CdHgSn2S4 (P3m1)

This crystal was built from CdHgZn2S4 (P3m1; itself made from ZnS by substitution) by replacing Zn by Sn.

PBEsol: plane-wave DFT (our DFT code), gave the structure
PET-OMat-S: machine-learned potential, relaxed for itself
r2SCAN: meta-GGA DFT (our DFT code), relaxed for itself

Computing times, on virtual CPUs of a shared Intel Xeon (Granite Rapids) server
Method | k-points | One run
PBEsol (our DFT code) | 11×11×3 | 1.6 min on 1 CPU
r2SCAN (our DFT code) | 11×11×3 | 76 s on 1 CPU
HSE06 (our DFT code) | 6×6×2 | 3.1 min on 2 CPUs
PET-OMat-S | n/a | under 1 s on 1 CPU
One run is the wall time to compute the 8-atom cell from scratch, at fixed geometry with those k-points, plus any analysis of its bands, orbitals and charges, which differs between methods.

The cell's proportions changed by 38% as it relaxed. A machine-learned potential finds that this structure, once disturbed, distorts and gains at least 94 meV per atom. The density of states is a broadened average over interpolated bands, and can be 20% or more from the value at the Fermi level itself. The formation energy's elemental references include the S8 molecule.

The crystal is trigonal (P3m1). Its primitive cell in POSCAR format:
CdHgSn2S4
1.0
4.6162 0 0
-2.3081 3.9977 0
0 0 11.1161
S Sn Cd Hg
4 2 1 1
Direct
0.6667 0.3333 0.949
0.3333 0.6667 0.4768
0 0 0.7181
0 0 0.2211
0.6667 0.3333 0.7019
0 0 0.9708
0 0 0.4738
0.3333 0.6667 0.2385

Formation energy (eV/atom): PBEsol gives −0.273, PET-OMat-S gives −0.261, r2SCAN gives −0.308
Volume per atom (Å³): PBEsol gives 25.64, PET-OMat-S gives 28.55, r2SCAN gives 26.77
Bulk modulus (GPa): PET-OMat-S gives 28
Density of states at E_F (states/eV per atom): PBEsol gives 0.20, r2SCAN gives 0.19

It has no band gap in PBEsol. Local-orbital optB88-vdW in the program SIESTA disagrees on the formation energy, giving −0.467 eV/atom.

At 0 K, PET-OMat-S finds it unstable, with imaginary vibration in a supercell of 32 atoms (down to 44i cm⁻¹).